Crystal record: Co2Te3O9 (P63/m)

The starting structure is that of Fe2Se3O9 (P63/m), with Fe replaced by Co, and Se replaced by Te.

Method
VASP relaxed the atoms and the lattice in PBE+U, with PBE PAW potentials (O, Co, Te), a 520 eV cutoff, Gaussian smearing of 0.05 eV, U = 3.32 eV on Co d and 3×3×3 k-points along the computed cell's own vectors. r2SCAN was run once at that geometry, with no U, from the same starting spins. The spins are collinear and spin–orbit coupling is left out, so no moment has an orbital part. An atom's moment is the part within a sphere round it, so the atoms' moments needn't add up to the cell's. In a test, such moments on V to Ni lay typically 0.2 to 0.4 μB from measured ordered moments. In a test, a search of spin orders like the one below ended with antiparallel spins for three in four known antiferromagnets, and with parallel ones for seven in eight ferromagnets.

Computing times, on virtual CPUs of a shared Intel Xeon server
Method | k-points | Work | Runs | Total CPU time
PBE+U (VASP) | 3×3×3 | 1 cell of 28 atoms, relaxed | 16 | 3.5 h
r2SCAN (VASP) | 3×3×3 | 1 cell of 28 atoms, fixed geometry | 1 | 48 min
A total includes any relaxation, mostly from another method's geometry, and further runs for band edges, spin states, other properties or references, whose cells and meshes can differ.

A machine-learned potential finds that the relaxed structure, once disturbed, distorts and gains about 11 meV per atom or more. The PBE+U formation energy is against the pure elements, each relaxed by the same method but with no U on Co. It includes the fitted corrections of Wang et al. (2021) that the Materials Project uses: −0.687 eV for each O and −1.638 eV for each Co. In a test on known compounds, such values lay typically 0.05 eV per atom from measured enthalpies, and over 0.18 in one case of ten. It doesn't show whether the crystal is stable against other compounds.

Results
Property | Method and value
Net spin moment of the 28-atom cell | PBE+U gives 0.00 μB, r2SCAN gives 0.02 μB
Formation energy | PBE+U gives −1.338 eV/atom
Volume | PBE+U gives 15.68 Å³ per atom

In PBE+U the state given has antiparallel spins that cancel, and a gap at the computed k-points. Its spins started with sizes of 4 μB on Co. The crystal was first relaxed from a start with parallel spins, and two other patterns of signs were then tried at that geometry. The lower lay 28 meV per atom of Co below the first state, so it was relaxed in its turn and is the one given. The first had parallel spins, with a net moment of 16.00 μB for this cell. An order that wasn't tried may lie lower. The same was done from low starting moments on Co, which ended 5 meV per atom higher, with no moment on Co. The relaxation kept the symmetry of the atoms and their starting spins. Any distortions of under 0.02 Å were then averaged out.

Structure
The crystal is hexagonal (P63/m). Its 28-atom cell in fractional coordinates:
a, b, c = 8.268, 8.268, 7.416 Å; α, β, γ = 90°, 90°, 120°
O 0.2303 0.4241 0.0543
O 0.8062 0.2303 0.5543
O 0.5759 0.8062 0.0543
O 0.7697 0.5759 0.5543
O 0.1938 0.7697 0.0543
O 0.4241 0.1938 0.5543
O 0.7697 0.5759 0.9457
O 0.1938 0.7697 0.4457
O 0.4241 0.1938 0.9457
O 0.2303 0.4241 0.4457
O 0.8062 0.2303 0.9457
O 0.5759 0.8062 0.4457
O 0.8793 0.4623 0.25
O 0.417 0.8793 0.75
O 0.5377 0.417 0.25
O 0.1207 0.5377 0.75
O 0.583 0.1207 0.25
O 0.4623 0.583 0.75
Co 0.3333 0.6667 0.9452
Co 0.6667 0.3333 0.4452
Co 0.6667 0.3333 0.0548
Co 0.3333 0.6667 0.5548
Te 0.273 0.3028 0.25
Te 0.9703 0.273 0.75
Te 0.6972 0.9703 0.25
Te 0.727 0.6972 0.75
Te 0.0297 0.727 0.25
Te 0.3028 0.0297 0.75

Spin moments in μB, in the same order of atoms:
PBE+U: 0.12 0.12 0.12 0.12 0.12 0.12 −0.12 −0.12 −0.12 −0.12 −0.12 −0.12 0.00 0.00 0.00 0.00 0.00 0.00 3.08 3.08 −3.08 −3.08 0.00 0.00 0.00 0.00 0.00 0.00
r2SCAN: −0.13 −0.13 −0.13 −0.13 −0.13 −0.13 0.13 0.13 0.13 0.13 0.13 0.13 0.00 0.00 0.00 0.00 0.00 0.00 −3.04 −3.04 3.04 3.04 0.00 0.00 0.00 0.00 0.00 0.00